Relaxed structures: BiSbSeTe2

The amount of Br in BiSbSeTe2 was varied, by putting it in place of one Te atom (next to 1 Bi and 2 Sb) in cells of 20 and 10 atoms. In each cell the atoms and the lattice relaxed.

Br substituting for Te (next to 1 Bi and 2 Sb) in BiSbSeTe2 (C2/m), 12.5% Br, relaxed in r2SCAN+D3(BJ) (VASP):
20
Lattice="-8.6434 -0.0555 -0.0165 4.3695 7.3749 0.0338 2.1344 -1.233 -10.1315" pbc="T T T"
Se 4.358 6.123 -10.093
Se 2.192 2.432 -9.939
Sb -4.386 1.261 -8.421
Sb 0.099 1.263 -8.331
Bi -2.133 4.864 -8.312
Bi 2.188 4.893 -8.316
Br -2.268 -0.055 -6.636
Te -6.492 0.042 -6.646
Te -4.298 3.576 -6.591
Te 0.037 3.599 -6.581
Te -2.177 2.452 -3.55
Te 2.186 2.518 -3.502
Te 0.047 6.04 -3.467
Te 4.367 6.077 -3.5
Bi 0.004 1.197 -1.853
Sb -2.183 4.882 -1.868
Bi -4.319 1.192 -1.771
Sb 2.183 4.896 -1.75
Se -4.318 3.658 0.003
Se -2.112 7.329 0.017

Br substituting for Te (next to 1 Bi and 2 Sb) in BiSbSeTe2 (C2/m), 12.5% Br, relaxed in rev-vdW-DF2 (VASP):
20
Lattice="-8.6512 -0.0111 -0.0163 4.3352 7.4465 0.0159 2.1426 -1.2358 -9.9766" pbc="T T T"
Se -2.187 2.49 -9.979
Se -0.02 6.198 -9.965
Se 4.322 6.205 -9.944
Se 2.144 2.469 -9.808
Sb -4.409 1.289 -8.249
Sb 0.057 1.293 -8.228
Bi 2.152 4.944 -8.17
Bi -2.168 4.954 -8.147
Br -2.169 0.023 -6.503
Te -6.506 0.083 -6.459
Te -4.35 3.649 -6.422
Te -0.003 3.656 -6.409
Te -2.176 2.512 -3.561
Te 2.178 2.534 -3.527
Te 0.011 6.143 -3.522
Te 4.32 6.144 -3.542
Bi -4.324 1.234 -1.777
Bi -0.003 1.222 -1.839
Sb -2.18 4.958 -1.85
Sb 2.196 4.97 -1.807

Br substituting for Te (next to 1 Bi and 2 Sb) in BiSbSeTe2 (C2/m), 25% Br, relaxed in r2SCAN+D3(BJ) (VASP):
10
Lattice="-4.5001 0 0 0 -7.247 -0.101 2.25 1.3292 9.8903" pbc="T T T"
Se 0 -3.64 0.156
Sb -2.25 -4.584 1.499
Bi 0 -1.119 1.792
Br 0 -6.055 3.368
Te -2.25 -2.419 3.419
Te 0 -3.528 6.348
Te -2.25 -0.032 6.46
Bi -2.25 -4.787 8.019
Sb 0 -1.112 8.063
Se 0 1.311 9.872

Br substituting for Te (next to 1 Bi and 2 Sb) in BiSbSeTe2 (C2/m), 25% Br, relaxed in rev-vdW-DF2 (VASP):
10
Lattice="-4.4558 0 0 0 -7.4015 -0.0501 2.2279 1.2902 9.7388" pbc="T T T"
Se -2.228 -0.013 0.022
Se 0 -3.704 0.146
Sb -2.228 -4.773 1.58
Bi 0 -1.214 1.789
Br 0 -6.116 3.358
Te -2.228 -2.509 3.482
Te 0 -3.647 6.233
Te -2.228 -0.046 6.273
Bi -2.228 -4.933 7.929
Sb 0 -1.192 7.917
